Relaxed structures: WMoTe4

Biaxial strain was applied to a sheet of WMoTe4 in its plane. Positive strain is tensile. Only the atoms relaxed in the strained cells.

A sheet of WMoTe4, +1.2% biaxial strain in its plane, relaxed in PBEsol (VASP):
6
Lattice="6.3386 0 0 0 3.4631 0 0 0 17.1606" pbc="T T F"
Te 5.889 0 6.525
Te 2.765 1.732 7.128
Mo 5.247 1.732 8.48
W 1.182 0 8.678
Te 3.659 0 10.031
Te 0.548 1.732 10.638

A sheet of WMoTe4, +2.4% biaxial strain in its plane, relaxed in PBEsol (VASP):
6
Lattice="6.4138 0 0 0 3.5041 0 0 0 17.1606" pbc="T T F"
Te 5.958 0 6.539
Te 2.792 1.752 7.148
Mo 5.311 1.752 8.478
W 1.196 0 8.679
Te 3.706 0 10.012
Te 0.558 1.752 10.623

A sheet of WMoTe4, +4.8% biaxial strain in its plane, relaxed in PBEsol (VASP):
6
Lattice="6.5641 0 0 0 3.5862 0 0 0 17.1606" pbc="T T F"
Te 6.099 0 6.569
Te 2.84 1.793 7.188
Mo 5.437 1.793 8.476
W 1.224 0 8.681
Te 3.803 0 9.972
Te 0.574 1.793 10.593
